Triclinic AgFe6VO12 from first principles

The starting structure is that of NaV4Mn3O12 (R-3), with the V on one of its sites replaced by Fe, Mn replaced by Fe, and Na replaced by Ag.

Method
VASP relaxed the atoms and the lattice in PBE+U, with PBE PAW potentials (O, V_pv, Fe_pv, Ag), a 520 eV cutoff, Gaussian smearing of 0.05 eV, U = 3.25 eV on V d, U = 5.3 eV on Fe d and 4×4×4 k-points along the computed cell's own vectors. r2SCAN was run once at that geometry, with no U, from the same starting spins. The spins are collinear and spin–orbit coupling is left out, so no moment has an orbital part. An atom's moment is the part within a sphere round it, so the atoms' moments needn't add up to the cell's. In a test, such moments on V to Ni lay typically 0.2 to 0.4 μB from measured ordered moments. In a test, a search of spin orders like the one below ended with antiparallel spins for three in four known antiferromagnets, and with parallel ones for seven in eight ferromagnets.

Computing times, on virtual CPUs of a shared server
Method | k-points | Work | Runs | Total CPU time
PBE+U (VASP) | 4×4×4 | 1 cell of 20 atoms, relaxed | 7 | 3 h
r2SCAN (VASP) | 4×4×4 | 1 cell of 20 atoms, fixed geometry | 1 | 75 min
A total includes any relaxation, mostly from another method's geometry, and further runs for band edges, spin states, other properties or references, whose cells and meshes can differ.

A machine-learned potential finds that the relaxed structure, once disturbed, distorts and gains about 40 meV per atom or more. The relaxed crystal lies within 0.1 Å of the higher symmetry R-3. In a test of crystals so near a higher symmetry, about one in twenty had stopped over 1 meV per atom short of its minimum. The PBE+U formation energy is against the pure elements, each relaxed by the same method but with no U on V or Fe. It includes the fitted corrections of Wang et al. (2021) that the Materials Project uses: −0.687 eV for each O, −1.700 eV for each V and −2.256 eV for each Fe. In a test on known compounds, such values lay typically 0.05 eV per atom from measured enthalpies, and over 0.18 in one case of ten. It doesn't show whether the crystal is stable against other compounds.

Structure
The crystal is triclinic, P-1 (No. 2), with a = 6.460 Å, b = 6.462 Å, c = 6.498 Å, α = 109.2°, β = 109.2°, γ = 108.8°. These and the sites are of the conventional cell, and the computed one has 20 atoms.

Element | Site | Position | Spin moment in PBE+U (μB) | Spin moment in r2SCAN (μB)
O | 2i | 0.3225, 0.4906, 0.1958 | 0.10 | 0.12
O | 2i | 0.3187, 0.1327, 0.8047 | 0.05 | 0.06
O | 2i | 0.1922, 0.3177, 0.4838 | −0.10 | −0.11
O | 2i | 0.8052, 0.3265, 0.1368 | 0.10 | 0.12
O | 2i | 0.4897, 0.1922, 0.3190 | −0.03 | −0.04
O | 2i | 0.1327, 0.8075, 0.3158 | −0.11 | −0.14
V | 1h | 1/2, 1/2, 1/2 | −0.02 | −0.06
Fe | 1c | 0, 1/2, 0 | 4.27 | 3.99
Fe | 1d | 1/2, 0, 0 | 4.28 | 4.01
Fe | 1b | 0, 0, 1/2 | −4.26 | −4.00
Fe | 1e | 1/2, 1/2, 0 | 4.26 | 4.02
Fe | 1g | 0, 1/2, 1/2 | −4.24 | −3.97
Fe | 1f | 1/2, 0, 1/2 | −4.25 | −4.00
Ag | 1a | 0, 0, 0 | −0.01 | −0.01

Results
Net spin moment of the 20-atom cell: PBE+U gives 0.00 μB, r2SCAN gives 0.00 μB
Formation energy: PBE+U gives −1.566 eV/atom
Volume: PBE+U gives 10.59 Å³ per atom

In PBE+U the state given has antiparallel spins that cancel, and a gap at the computed k-points. Its spins started with sizes of 5 μB on Fe. The crystal was first relaxed from a start with parallel spins, and two other patterns of signs were then tried at that geometry. The lower lay 101 meV per atom of Fe below the first state, so it was relaxed in its turn and is the one given. The first had parallel spins, with a net moment of 30.00 μB for this cell. An order that wasn't tried may lie lower. The relaxation kept the symmetry of the atoms and their starting spins. Any distortions of under 0.02 Å were then averaged out. The crystal started in the space group R-3 and ended in P-1. That change may belong to this one state at 0 K, and need not be seen in a sample.